Relaxed structures: TaV2

Hydrostatic pressure was applied to TaV2. The atoms and the lattice relaxed at each pressure.

TaV2 (Fd-3m), at 2 GPa, relaxed in PBEsol (our DFT code):
{"group": "Fd-3m", "origin": 2, "cell": {"a": 7.029}, "sites": [["Ta", "8b", 0.125, 0.125, 0.625], ["V", "16c", 0, 0, 0]]}

TaV2 (Fd-3m), at 2 GPa, relaxed in PBE (GPAW):
{"group": "Fd-3m", "origin": 2, "cell": {"a": 7.121}, "sites": [["Ta", "8b", 0.125, 0.125, 0.625], ["V", "16c", 0, 0, 0]]}

TaV2 (Fd-3m), at 2 GPa, relaxed in r2SCAN (our DFT code):
{"group": "Fd-3m", "origin": 2, "cell": {"a": 7.078}, "sites": [["Ta", "8b", 0.125, 0.125, 0.625], ["V", "16c", 0, 0, 0]]}

TaV2 (Fd-3m), at 4 GPa, relaxed in PBEsol (our DFT code):
{"group": "Fd-3m", "origin": 2, "cell": {"a": 7.008}, "sites": [["Ta", "8b", 0.125, 0.125, 0.625], ["V", "16c", 0, 0, 0]]}

TaV2 (Fd-3m), at 4 GPa, relaxed in PBE (GPAW):
{"group": "Fd-3m", "origin": 2, "cell": {"a": 7.098}, "sites": [["Ta", "8b", 0.125, 0.125, 0.625], ["V", "16c", 0, 0, 0]]}

TaV2 (Fd-3m), at 4 GPa, relaxed in r2SCAN (our DFT code):
{"group": "Fd-3m", "origin": 2, "cell": {"a": 7.057}, "sites": [["Ta", "8b", 0.125, 0.125, 0.625], ["V", "16c", 0, 0, 0]]}

TaV2 (Fd-3m), at 6 GPa, relaxed in PBEsol (our DFT code):
{"group": "Fd-3m", "origin": 2, "cell": {"a": 6.988}, "sites": [["Ta", "8b", 0.125, 0.125, 0.625], ["V", "16c", 0, 0, 0]]}

TaV2 (Fd-3m), at 6 GPa, relaxed in PBE (GPAW):
{"group": "Fd-3m", "origin": 2, "cell": {"a": 7.076}, "sites": [["Ta", "8b", 0.125, 0.125, 0.625], ["V", "16c", 0, 0, 0]]}

TaV2 (Fd-3m), at 6 GPa, relaxed in r2SCAN (our DFT code):
{"group": "Fd-3m", "origin": 2, "cell": {"a": 7.036}, "sites": [["Ta", "8b", 0.125, 0.125, 0.625], ["V", "16c", 0, 0, 0]]}
